Relaxed structures: Pd3Cu3Sn2

In Pd3Cu3Sn2, every Cu atom was replaced by In or Au. Each began in the structure of Pd3Cu3Sn2, and the atoms and the lattice relaxed within its symmetry.

Pd3Au3Sn2 (R3m), held on the lattice of Pd3Cu3Sn2, relaxed in PBE (GPAW):
{"group": "R3m", "cell": {"a": 4.44, "c": 21.946}, "sites": [["Au", "3a", 0, 0, 0.1235], ["Au", "3a", 0, 0, 0.2517], ["Au", "3a", 0, 0, 0.8756], ["Pd", "3a", 0, 0, 0.3744], ["Pd", "3a", 0, 0, 0.626], ["Pd", "3a", 0, 0, 0.7496], ["Sn", "3a", 0, 0, 0.0017], ["Sn", "3a", 0, 0, 0.4975]]}
